YNiLiSi2 (I-4m2)

YNiLiSi2 was modelled from YNiZnSi2 (I-4m2) by replacing Zn by Li.

Method
We optimised the atoms and lattice with plane-wave r2SCAN in our DFT code, keeping the symmetry. For comparison we relaxed it with the hybrid HSE06 (our DFT code), PBEsol (our DFT code) and the machine-learned potential MACE-MPA-0.

Computing times, on virtual CPUs of a shared AMD EPYC server
Method | k-points | One run
r2SCAN (our DFT code) | 9×9×9 | 39 s on 1 CPU
r2SCAN (VASP) | 9×9×9 | not given
PBEsol (our DFT code) | 9×9×9 | 23 s on 1 CPU
LAK (VASP) | 9×9×9 | not given
mBEEF (VASP) | 9×9×9 | not given
HSE06 (our DFT code) | 7×7×7 | 50 s on 2 CPUs
MACE-MPA-0 | n/a | under 1 s on 1 CPU
PBEsol+DMFT (w2dynamics) | 12×12×12 | not given
One run is the wall time to compute the 5-atom cell from scratch, at fixed geometry with those k-points, plus any analysis of its bands, orbitals and charges, which differs between methods. DMFT's k-points and times are for primitive cells, which can have fewer atoms, and one run covers its bands and all the iterations of its loop.

The properties listed below are for a state with no moment on Ni. HSE06 tends to make a metal's bands too wide and its moments too large, so a GGA is often nearer to measurement. The density of states is a broadened average over interpolated bands, and can be 20% or more from the value at the Fermi level itself.

Structure
data_YNiLiSi2
_symmetry_space_group_name_H-M 'I-4m2'
_symmetry_Int_Tables_number 119
_cell_length_a 3.968
_cell_length_b 3.968
_cell_length_c 9.866
_cell_angle_alpha 90
_cell_angle_beta 90
_cell_angle_gamma 90
loop_
_atom_site_label
_atom_site_fract_x
_atom_site_fract_y
_atom_site_fract_z
Si1 0 0 0.3795
Ni1 0 0.5 0.25
Li1 0.5 0 0.25
Y1 0 0 0

Properties
Property | r2SCAN | HSE06 | PBEsol | MACE-MPA-0
Formation energy (eV/atom) | −0.677 | −0.684 | −0.706 | −0.668
Volume per atom (Å³) | 15.53 | 15.45 | 15.16 | 15.99
Bulk modulus (GPa) | n/a | 103 | 108 | 99
Density of states at E_F (states/eV per atom) | 0.40 | 0.33 | 0.41 | n/a
Shear modulus (GPa) | n/a | 71 | 67 | 66
Debye temperature from elasticity (K) | n/a | 522 | 508 | 507
Highest phonon at Γ (cm⁻¹) | 529 | 533 | 539 | 502

It has no band gap in r2SCAN. It has none in HSE06 either. Dynamical mean-field theory (PBEsol+DMFT in w2dynamics; U = 8.5 eV and J = 0.93 eV on Ni d) describes the paramagnet at 600 K. Such results depend on U and J. The paramagnet is a Fermi liquid. It has a mass enhancement of 1.1 and no large unscreened d moment.

Stability
At 0 K, r2SCAN finds no imaginary vibration at the zone centre.